Relaxed structures: BiSb5Se6Te3

One point defect at a time was put into BiSb5Se6Te3: Se vacancy (site 6 of 6); Sb vacancy (site 1 of 5); Te vacancy (next to 1 Bi and 5 Sb). The perfect cell has 30 atoms. Its lattice was held, and the atoms relaxed.

BiSb5Se6Te3 (P1), relaxed in r2SCAN+D3(BJ):
30
Lattice="0 -8.259 0 9.9367 -2.0647 0.0355 1.2498 2.0647 10.671" pbc="T T T"
Se 3.67 -6.195 0.782
Se 3.67 -2.065 0.782
Bi 8.011 -8.258 1.469
Bi 8.011 -4.129 1.469
Sb 2.329 -8.26 2.122
Sb 2.329 -4.13 2.122
Se 6.656 -6.194 2.939
Se 6.656 -2.064 2.939
Te 0.423 -6.194 3.57
Te 0.423 -2.065 3.57
Se 4.066 -4.129 4.344
Se 4.066 0 4.344
Sb 8.462 -6.192 5.023
Sb 8.462 -2.063 5.023
Sb 2.74 -6.195 5.698
Sb 2.74 -2.066 5.698
Se 7.114 -8.258 6.384
Se 7.114 -4.128 6.384
Te 0.86 -4.129 7.124
Te 0.86 0 7.124
Se 4.499 -6.196 7.875
Se 4.499 -2.066 7.875
Sb 8.847 -4.129 8.535
Sb 8.847 0.001 8.535
Sb 3.171 -4.131 9.223
Sb 3.171 -0.002 9.223
Se 7.483 -6.193 9.836
Se 7.483 -2.064 9.836
Te 1.287 -6.195 10.656
Te 1.287 -2.065 10.656

BiSb5Se6Te3 (P1), relaxed in rVV10:
30
Lattice="0 -8.472 0 9.8432 -2.118 0.0785 1.2832 2.118 10.9399" pbc="T T T"
Se 3.739 -6.355 0.802
Se 3.739 -2.119 0.802
Bi 7.885 -8.472 1.545
Bi 7.885 -4.236 1.545
Sb 2.375 -8.473 2.174
Sb 2.375 -4.237 2.174
Se 6.504 -6.353 3.028
Se 6.504 -2.117 3.028
Te 0.437 -6.354 3.659
Te 0.437 -2.118 3.659
Se 4.146 -4.236 4.462
Se 4.146 0 4.462
Sb 8.34 -6.353 5.191
Sb 8.34 -2.117 5.191
Sb 2.799 -6.354 5.84
Sb 2.799 -2.118 5.84
Se 6.974 -8.47 6.581
Se 6.974 -4.234 6.581
Te 0.873 -4.236 7.307
Te 0.873 0 7.307
Se 4.59 -6.356 8.075
Se 4.59 -2.12 8.075
Sb 8.742 -4.235 8.8
Sb 8.742 0.001 8.8
Sb 3.243 -4.238 9.457
Sb 3.243 -0.002 9.457
Se 7.358 -6.353 10.145
Se 7.358 -2.117 10.145
Te 1.321 -6.354 10.926
Te 1.321 -2.118 10.926

A neutral Se vacancy (site 6 of 6) in BiSb5Se6Te3 (P1), 30-atom cell, relaxed in r2SCAN+D3(BJ):
29
Lattice="0 -8.259 0 9.9367 -2.0647 0.0355 1.2498 2.0647 10.671" pbc="T T T"
Te 0.049 -8.257 0.022
Te 0.005 -4.124 -0.001
Se 3.621 -2.089 0.801
Bi 7.988 -4.107 1.434
Bi 7.982 -8.28 1.506
Sb 2.307 -8.077 2.128
Sb 2.489 -4.367 2.127
Se 6.608 -6.196 2.936
Se 6.66 -2.075 2.915
Te 0.429 -2.082 3.529
Te 0.484 -6.172 3.566
Se 4.05 -4.119 4.285
Se 4.059 -0.001 4.35
Sb 8.354 -6.139 4.999
Sb 8.596 -2.159 4.998
Sb 2.771 -6.245 5.709
Sb 2.704 -2.017 5.659
Se 7.153 -4.117 6.314
Se 7.125 -8.225 6.45
Te 0.902 -4.143 7.121
Te 0.838 0.034 7.132
Se 4.44 -2.105 7.823
Se 4.48 -6.147 7.879
Sb 8.766 0.01 8.521
Sb 8.899 -4.121 8.663
Sb 3.08 -4.134 9.082
Sb 3.208 -0.025 9.361
Se 7.447 -2.117 9.843
Se 7.463 -6.094 9.905

A neutral Se vacancy (site 6 of 6) in BiSb5Se6Te3 (P1), 30-atom cell, relaxed in rVV10:
29
Lattice="0 -8.472 0 9.8432 -2.118 0.0785 1.2832 2.118 10.9399" pbc="T T T"
Te 0.039 -8.473 0.009
Se 3.696 -2.132 0.844
Bi 7.867 -4.223 1.512
Bi 7.87 -8.484 1.564
Sb 2.524 -4.412 2.148
Sb 2.33 -8.378 2.199
Se 6.481 -6.354 3.027
Se 6.522 -2.122 3.012
Te 0.481 -2.132 3.619
Te 0.477 -6.322 3.656
Se 4.135 -4.22 4.405
Se 4.135 -0.005 4.444
Sb 8.244 -6.326 5.186
Sb 8.463 -2.191 5.151
Sb 2.811 -6.392 5.844
Sb 2.796 -2.086 5.805
Se 7.006 -4.224 6.539
Se 6.999 -8.452 6.618
Te 0.934 -4.243 7.32
Te 0.865 0.032 7.312
Se 4.569 -6.315 8.083
Se 4.55 -2.144 8.053
Sb 8.69 -0.001 8.782
Sb 8.748 -4.229 8.906
Sb 3.156 -4.235 9.364
Sb 3.265 -0.016 9.543
Se 7.337 -6.268 10.201
Se 7.324 -2.155 10.162
Te 1.303 -2.107 10.934

A neutral Sb vacancy (site 1 of 5) in BiSb5Se6Te3 (P1), 30-atom cell, relaxed in r2SCAN+D3(BJ):
29
Lattice="0 -8.259 0 9.9367 -2.0647 0.0355 1.2498 2.0647 10.671" pbc="T T T"
Se 3.742 -2.03 0.839
Se 3.752 -6.239 0.949
Bi 8.018 -8.248 1.306
Bi 7.914 -4.146 1.352
Sb 2.277 -8.259 2.14
Sb 2.433 -4.081 2.152
Se 6.71 -2.054 2.863
Se 6.696 -6.161 2.98
Te 0.49 -2.081 3.501
Te 0.45 -6.172 3.583
Se 4.005 -0.145 4.318
Se 4.092 -3.998 4.384
Sb 8.459 -1.921 4.988
Sb 8.357 -6.231 5.102
Sb 2.705 -6.207 5.727
Sb 2.562 -2.076 5.71
Se 7.154 -8.257 6.251
Se 7.022 -4.16 6.453
Te 0.972 0.053 7.148
Te 0.994 -4.204 7.201
Se 4.477 -2.042 7.697
Se 4.56 -6.234 7.86
Sb 8.564 -4.137 8.691
Sb 3.255 -0.002 9.146
Sb 3.197 -4.143 9.239
Se 7.479 -6.177 9.881
Se 7.365 -2.16 9.907
Te 1.376 -6.19 10.589
Te 1.374 -2.053 10.655

A neutral Sb vacancy (site 1 of 5) in BiSb5Se6Te3 (P1), 30-atom cell, relaxed in rVV10:
29
Lattice="0 -8.472 0 9.8432 -2.118 0.0785 1.2832 2.118 10.9399" pbc="T T T"
Se 3.818 -2.073 0.816
Se 3.811 -6.39 0.853
Bi 7.888 -8.495 1.395
Bi 7.826 -4.249 1.479
Sb 2.401 -8.489 2.135
Sb 2.403 -4.209 2.245
Se 6.543 -6.356 3.031
Se 6.5 -2.128 2.989
Te 0.518 -2.125 3.632
Te 0.478 -6.335 3.667
Se 4.141 -0.001 4.383
Se 4.145 -4.181 4.481
Sb 8.285 -6.464 5.211
Sb 8.233 -2.055 5.236
Sb 2.769 -6.338 5.837
Sb 2.597 -2.087 5.932
Se 6.928 -8.49 6.449
Se 6.902 -4.212 6.618
Te 0.97 -4.271 7.343
Te 0.928 0.102 7.353
Se 4.604 -2.085 8.044
Se 4.657 -6.368 8.054
Sb 8.546 -4.233 8.934
Sb 3.327 0.009 9.408
Sb 3.279 -4.249 9.479
Se 7.404 -6.357 10.121
Se 7.258 -2.249 10.265
Te 1.381 -6.35 10.878
Te 1.373 -2.115 10.91

A neutral Te vacancy (next to 1 Bi and 5 Sb) in BiSb5Se6Te3 (P1), 30-atom cell, relaxed in r2SCAN+D3(BJ):
29
Lattice="0 -8.259 0 9.9367 -2.0647 0.0355 1.2498 2.0647 10.671" pbc="T T T"
Te 0.081 -4.165 0.037
Te 9.912 -10.262 0.065
Se 3.782 -6.437 0.599
Se 3.637 -2.044 1.019
Bi 8.096 -4.116 1.392
Bi 8.122 -8.222 1.959
Sb 2.496 -8.182 2.115
Sb 2.339 -3.988 2.278
Se 6.548 -6.173 2.917
Se 6.639 -2.09 3.015
Te 0.533 -2.157 3.605
Se 4.169 -0.003 4.341
Se 4.147 -4.062 4.387
Sb 8.491 -6.625 4.661
Sb 8.266 -2.094 5.128
Sb 2.622 -6.096 5.583
Sb 2.834 -1.972 5.663
Se 7.083 -8.298 6.306
Se 7.112 -4.019 6.451
Te 0.851 -4.099 7.072
Te 0.934 -0.015 7.085
Se 4.328 -6.186 7.557
Se 4.48 -2.039 7.984
Sb 8.969 -8.07 8.543
Sb 8.705 -4.09 8.583
Sb 3.193 -4.158 9.145
Sb 2.923 -0.068 9.184
Se 7.464 -6.21 9.666
Se 7.493 -2.072 9.946

A neutral Te vacancy (next to 1 Bi and 5 Sb) in BiSb5Se6Te3 (P1), 30-atom cell, relaxed in rVV10:
29
Lattice="0 -8.472 0 9.8432 -2.118 0.0785 1.2832 2.118 10.9399" pbc="T T T"
Te 0.07 -4.253 0.035
Te 9.828 -10.534 0.11
Se 3.794 -6.453 0.739
Se 3.75 -2.075 0.971
Bi 7.935 -4.186 1.483
Bi 8.1 -8.417 2.032
Sb 2.496 -8.421 2.151
Sb 2.42 -4.128 2.244
Se 6.464 -6.333 3.018
Se 6.521 -2.11 3.121
Te 0.492 -2.217 3.675
Se 4.207 -4.199 4.473
Se 4.198 0.009 4.454
Sb 8.45 -6.751 4.828
Sb 8.194 -2.162 5.288
Sb 2.776 -6.318 5.724
Sb 2.776 -2.075 5.83
Se 6.951 -8.52 6.532
Se 7.018 -4.184 6.609
Te 0.862 -4.223 7.28
Te 0.943 -0.006 7.29
Se 4.46 -6.354 7.822
Se 4.542 -2.093 8.146
Sb 8.709 -8.364 8.84
Sb 8.654 -4.27 8.797
Sb 3.189 -4.21 9.373
Sb 3.035 -0.025 9.405
Se 7.314 -6.367 10.03
Se 7.344 -2.08 10.219
